Relaxed structures: RhPdCu6

One point defect at a time was put into RhPdCu6: Cu vacancy (next to 8 Cu and 4 Pd); Pd vacancy; Rh-on-Pd antisite. The perfect cell has 32 atoms. Its lattice was held, and the atoms relaxed.

A neutral Cu vacancy (next to 8 Cu and 4 Pd) in RhPdCu6 (P4/mmm), 32-atom cell, relaxed in r2SCAN:
{"group": "I4/mmm", "cell": {"a": 7.303, "c": 14.721}, "sites": [["Cu", "2a", 0, 0, 0], ["Cu", "4c", 0, 0.5, 0], ["Cu", "4d", 0, 0.5, 0.25], ["Cu", "4e", 0, 0, 0.2495], ["Cu", "16n", 0, 0.2501, 0.373], ["Cu", "16n", 0, 0.251, 0.1245], ["Pd", "8h", 0.2426, 0.2426, 0.5], ["Rh", "8f", 0.25, 0.25, 0.25]]}

A neutral Cu vacancy (next to 8 Cu and 4 Pd) in RhPdCu6 (P4/mmm), 32-atom cell, relaxed in PBEsol:
{"group": "I4/mmm", "cell": {"a": 7.272, "c": 14.635}, "sites": [["Cu", "2a", 0, 0, 0], ["Cu", "4c", 0, 0.5, 0], ["Cu", "4d", 0, 0.5, 0.25], ["Cu", "4e", 0, 0, 0.2492], ["Cu", "16n", 0, 0.2496, 0.3732], ["Cu", "16n", 0, 0.251, 0.1244], ["Pd", "8h", 0.2427, 0.2427, 0.5], ["Rh", "8f", 0.25, 0.25, 0.25]]}

A neutral Pd vacancy in RhPdCu6 (P4/mmm), 32-atom cell, relaxed in r2SCAN:
{"group": "I4/mmm", "cell": {"a": 7.303, "c": 14.721}, "sites": [["Cu", "8f", 0.25, 0.25, 0.25], ["Cu", "8h", 0.244, 0.244, 0], ["Cu", "16n", 0, 0.2447, 0.1236], ["Cu", "16n", 0, 0.2514, 0.3744], ["Pd", "2b", 0, 0, 0.5], ["Pd", "4c", 0, 0.5, 0], ["Rh", "4d", 0, 0.5, 0.25], ["Rh", "4e", 0, 0, 0.2497]]}

A neutral Pd vacancy in RhPdCu6 (P4/mmm), 32-atom cell, relaxed in PBEsol:
{"group": "I4/mmm", "cell": {"a": 7.272, "c": 14.635}, "sites": [["Cu", "8f", 0.25, 0.25, 0.25], ["Cu", "8h", 0.2441, 0.2441, 0], ["Cu", "16n", 0, 0.2446, 0.1235], ["Cu", "16n", 0, 0.2515, 0.3746], ["Pd", "2b", 0, 0, 0.5], ["Pd", "4c", 0, 0.5, 0], ["Rh", "4d", 0, 0.5, 0.25], ["Rh", "4e", 0, 0, 0.25]]}

A neutral Rh-on-Pd antisite in RhPdCu6 (P4/mmm), 32-atom cell, relaxed in r2SCAN:
{"group": "I4/mmm", "cell": {"a": 7.303, "c": 14.721}, "sites": [["Cu", "8f", 0.25, 0.25, 0.25], ["Cu", "8h", 0.2489, 0.2489, 0], ["Cu", "16n", 0, 0.2492, 0.1254], ["Cu", "16n", 0, 0.2498, 0.3741], ["Pd", "2b", 0, 0, 0.5], ["Pd", "4c", 0, 0.5, 0], ["Rh", "2a", 0, 0, 0], ["Rh", "4d", 0, 0.5, 0.25], ["Rh", "4e", 0, 0, 0.2499]]}

A neutral Rh-on-Pd antisite in RhPdCu6 (P4/mmm), 32-atom cell, relaxed in PBEsol:
{"group": "I4/mmm", "cell": {"a": 7.272, "c": 14.635}, "sites": [["Cu", "8f", 0.25, 0.25, 0.25], ["Cu", "8h", 0.249, 0.249, 0], ["Cu", "16n", 0, 0.2494, 0.1253], ["Cu", "16n", 0, 0.2498, 0.3742], ["Pd", "2b", 0, 0, 0.5], ["Pd", "4c", 0, 0.5, 0], ["Rh", "2a", 0, 0, 0], ["Rh", "4d", 0, 0.5, 0.25], ["Rh", "4e", 0, 0, 0.2498]]}
